Monoclinic Ti5CN4 from first principles

The starting structure is that of TiN (Fm-3m), with 1/5 of the N replaced by C in one ordered arrangement.

How was it computed?
VASP relaxed the cell in PBEsol, with PBE PAW potentials (C, N, Ti_sv), a 520 eV cutoff, Gaussian smearing of 0.1 eV. A copy was also relaxed with the machine-learned potential MACE-MPA-0.

Computing times, on virtual CPUs of a shared server
Method | k-points | One run
PBEsol (VASP) | 10×10×10 | 3.5 min on 4 CPUs
MACE-MPA-0 | n/a | under 1 s on 1 CPU
One run is the wall time to compute the 10-atom cell from scratch, at fixed geometry with those k-points, plus any analysis of its bands, orbitals and charges, which differs between methods.

The density of states is a broadened average over interpolated bands, and can be 20% or more from the value at the Fermi level itself. The formation energy's elemental references include diamond-cubic C. The k-mesh alone can make changes of about 3% in the density of states, so its trend here is hardly resolved.

Where are the atoms?
data_Ti5CN4
_symmetry_space_group_name_H-M 'C2/m'
_symmetry_Int_Tables_number 12
_cell_length_a 9.909
_cell_length_b 2.986
_cell_length_c 7.318
_cell_angle_alpha 90
_cell_angle_beta 119.52
_cell_angle_gamma 90
loop_
_atom_site_label
_atom_site_fract_x
_atom_site_fract_y
_atom_site_fract_z
C1 0 0.5 0.5
N1 0.6995 0 0.2969
N2 0.9004 0 0.0989
Ti1 0.3034 0 0.2022
Ti2 0.1004 0 0.4029
Ti3 0 0.5 0

What does the calculation predict?
Property | PBEsol | MACE-MPA-0
Formation energy (eV/atom) | −1.768 | −1.630
Volume per atom (Å³) | 9.42 | 9.62
Bulk modulus (GPa) | n/a | 265
Density of states at E_F (states/eV per atom) | 0.35 | n/a

It has no band gap in PBEsol, and the states at the Fermi level are mainly Ti d.

What has been measured?
A sample of this composition has been made, with a cell that fits Fm-3m (Kickinger, 2018).

What is known of its stability?
At 0 K, MACE-MPA-0 finds no imaginary vibration in a supercell of 40 atoms.